Crystal record: InGa2Al3Sb6 (Pmm2)

InGa2Al3Sb6 was modelled from InGa2Al3As6 (Pmm2; itself made from GaAs by substitution) by replacing As by Sb.

How was it computed?
Our DFT code relaxed the cell in r2SCAN, with our DFT code's soft PAW datasets, plane waves to 500 eV, Gaussian smearing of 0.02 eV. That geometry also served for the hybrid HSE06 (VASP).

Computing times, on virtual CPUs of a shared AMD EPYC server
Method | k-points | One run
r2SCAN (our DFT code) | 6×2×4 | 83 s on 1 CPU
SCAN (VASP) | 6×2×4 | not given
MS-PBEl (VASP) | 6×2×4 | not given
DD-PBE0 (VASP) | 3×1×2 | not given
HSE06 (VASP) | 3×1×2 | not given
One run is the wall time to compute the 12-atom cell from scratch, at fixed geometry with those k-points, plus any analysis of its bands, orbitals and charges, which differs between methods. One run of DD-PBE0 (VASP) leaves out the run for its permittivity.

Spin-orbit coupling is left out of the properties listed below, though the crystal holds Sb. For the thermal conductivity, force constants were fitted to randomly displaced supercells, with k-meshes of their own, for the phonons' Boltzmann equation with three-phonon, four-phonon and isotope scattering. The crystal is perfect, ordered and at its 0 K volume, and conduction and scattering by electrons are left out. With r2SCAN or PBEsol, half of about 90 measured crystals came within a fifth and nine in ten within a factor of 2, not counting the softest and most anharmonic, for which no value is given. A random alloy can conduct several times less than an ordered one, and tens of times less if its masses differ widely. A learned potential lacks long-range dipole forces, and is typically 10 to 25% from DFT.

Where are the atoms?
The crystal is orthorhombic (Pmm2). Its primitive cell in extended XYZ format, in Å:
12
Lattice="4.4017 0 0 0 13.2104 0 0 0 6.2216" pbc="T T T"
Al 2.201 2.163 3.108
Al 0 0 6.214
Al 2.201 11.048 3.108
Ga 0 4.342 0.004
Ga 0 8.868 0.004
Sb 2.201 4.292 1.509
Sb 0 2.186 4.644
Sb 2.201 0 1.535
Sb 0 11.024 4.644
Sb 2.201 8.919 1.509
Sb 0 6.605 4.829
In 2.201 6.605 3.111

What does the calculation predict?
Method | Band gap (eV) | Formation energy (eV/atom) | Volume per atom (Å³) | Mean lattice thermal conductivity at 300 K (W/(m K))
r2SCAN | 0.79 | −0.243 | 30.15 | 19.0
HSE06 | 1.13 | n/a | n/a | n/a

In r2SCAN the valence edge is mainly Sb p. The machine-learned potential PET-OMAD-S disagrees on the mean lattice thermal conductivity at 300 K, giving 11.4 W/(m K). AM05 in the program VASP disagrees on the band gap, giving 0.39 eV.

What is known of its stability?
At 0 K, r2SCAN finds no imaginary vibration at the zone centre.